Crystal record: TiNbCo4 (Pmma)

The starting structure is that of TiCo2 (Fd-3m), with 1/2 of the Ti replaced by Nb in one ordered arrangement.

We optimised the atoms and lattice with plane-wave PBEsol in Quantum ESPRESSO, keeping the symmetry. We then ran r2SCAN+rVV10 (VASP) on the result. For comparison we relaxed it with the machine-learned potential PET-OMat-S.

Computing times, on virtual CPUs of a shared server
Method | k-points | One run
PBEsol (Quantum ESPRESSO) | 7×7×5 | 5.5 min on 16 CPUs
r2SCAN+rVV10 (VASP) | 7×7×5 | not given
PET-OMat-S | n/a | under 1 s on 1 CPU
One run is the wall time to compute the 12-atom cell from scratch, at fixed geometry with those k-points, plus any analysis of its bands, orbitals and charges, which differs between methods.

The spins were started parallel, and another order may lie lower. The k-mesh alone can make changes of about 3% in the density of states, so its trend here is hardly resolved.

data_TiNbCo4
_symmetry_space_group_name_H-M 'Pmma'
_symmetry_Int_Tables_number 51
_cell_length_a 4.668
_cell_length_b 4.666
_cell_length_c 6.602
_cell_angle_alpha 90
_cell_angle_beta 90
_cell_angle_gamma 90
loop_
_atom_site_label
_atom_site_fract_x
_atom_site_fract_y
_atom_site_fract_z
Ti1 0.25 0.5 0.3794
Co1 0 0 0.5
Co2 0.25 0.2514 0.7491
Co3 0 0.5 0
Nb1 0.25 0 0.1292

Method | Formation energy (eV/atom) | Spin moment per atom (μB) | Volume per atom (Å³) | Bulk modulus (GPa)
PBEsol | −0.244 | 0.23 | 11.98 | n/a
PET-OMat-S | −0.233 | n/a | 12.44 | 195
r2SCAN+rVV10 | n/a | 0.86 | n/a | n/a

It has no band gap in PBEsol, and the states at the Fermi level are mainly Co d. In VASP, PBEsol converged to another spin state. All-electron LDA in the program FLEUR disagrees on the spin moment per atom, giving 0.00 μB.

At 0 K, PET-OMat-S finds no imaginary vibration in a supercell of 48 atoms.